Relaxed structures: Na

Hydrostatic pressure was applied to Na. The atoms and the lattice relaxed at each pressure.

Na (Im-3m), relaxed in PW91 (VASP):
{"group": "Im-3m", "cell": {"a": 4.175}, "sites": [["Na", "2a", 0, 0, 0]]}

Na (Im-3m), at 2 GPa, relaxed in PW91 (VASP):
{"group": "Im-3m", "cell": {"a": 3.932}, "sites": [["Na", "2a", 0, 0, 0]]}

Na (Im-3m), at 2 GPa, relaxed in r2SCAN (our DFT code):
{"group": "Im-3m", "cell": {"a": 3.969}, "sites": [["Na", "2a", 0, 0, 0]]}

Na (Im-3m), at 2 GPa, relaxed in WC (SIESTA):
{"group": "Im-3m", "cell": {"a": 3.948}, "sites": [["Na", "2a", 0, 0, 0]]}

Na (Im-3m), at 4 GPa, relaxed in PW91 (VASP):
{"group": "Im-3m", "cell": {"a": 3.789}, "sites": [["Na", "2a", 0, 0, 0]]}

Na (Im-3m), at 4 GPa, relaxed in r2SCAN (our DFT code):
{"group": "Im-3m", "cell": {"a": 3.82}, "sites": [["Na", "2a", 0, 0, 0]]}

Na (Im-3m), at 4 GPa, relaxed in WC (SIESTA):
{"group": "Im-3m", "cell": {"a": 3.795}, "sites": [["Na", "2a", 0, 0, 0]]}

Na (Im-3m), at 8 GPa, relaxed in PW91 (VASP):
{"group": "Im-3m", "cell": {"a": 3.607}, "sites": [["Na", "2a", 0, 0, 0]]}

Na (Im-3m), at 8 GPa, relaxed in r2SCAN (our DFT code):
{"group": "Im-3m", "cell": {"a": 3.63}, "sites": [["Na", "2a", 0, 0, 0]]}

Na (Im-3m), at 8 GPa, relaxed in WC (SIESTA):
{"group": "Im-3m", "cell": {"a": 3.604}, "sites": [["Na", "2a", 0, 0, 0]]}
